Tetragonal Ta2MoGaN2 from first principles

This crystal was modelled from Ta2MoAlN2 (P4mm; itself made from TaMoN by substitution) by replacing Al by Ga.

PBE: plane-wave DFT (Quantum ESPRESSO), gave the structure
PET-OMat-S: machine-learned potential, relaxed for itself
PBEsol: plane-wave DFT (GPAW), relaxed for itself

Computing times, on virtual CPUs of a shared server
Method | k-points | One run
PBE (Quantum ESPRESSO) | 11×11×5 | 2.5 min on 2 CPUs
PBEsol (GPAW) | 11×11×5 | not given
r2SCAN (VASP) | 11×11×5 | not given
PET-OMat-S | n/a | under 1 s on 1 CPU
One run is the wall time to compute the 6-atom cell from scratch, at fixed geometry with those k-points, plus any analysis of its bands, orbitals and charges, which differs between methods.

A machine-learned potential finds that this structure, once disturbed, distorts and gains at least 61 meV per atom. The density of states is a broadened average over interpolated bands, and can be 20% or more from the value at the Fermi level itself.

The crystal is tetragonal (P4mm). Its primitive cell in extended XYZ format, in Å:
6
Lattice="3.1164 0 0 0 -3.1164 0 0 0 -7.7294" pbc="T T T"
N 0 0 -4.854
N 1.558 -1.558 -2.89
Ga 1.558 -1.558 -0.61
Mo 0 0 -6.992
Ta 0 0 -2.713
Ta 1.558 -1.558 -5.13

Formation energy (eV/atom): PBE gives −0.501, PET-OMat-S gives −0.578, PBEsol gives −0.644
Volume per atom (Å³): PBE gives 12.51, PET-OMat-S gives 12.63, PBEsol gives 12.18
Density of states at E_F (states/eV per atom): PBE gives 0.69, PBEsol gives 0.67

It has no band gap in PBE, and the states at the Fermi level are mainly Ta d and Mo d.

At 0 K, PET-OMat-S finds it unstable against strain.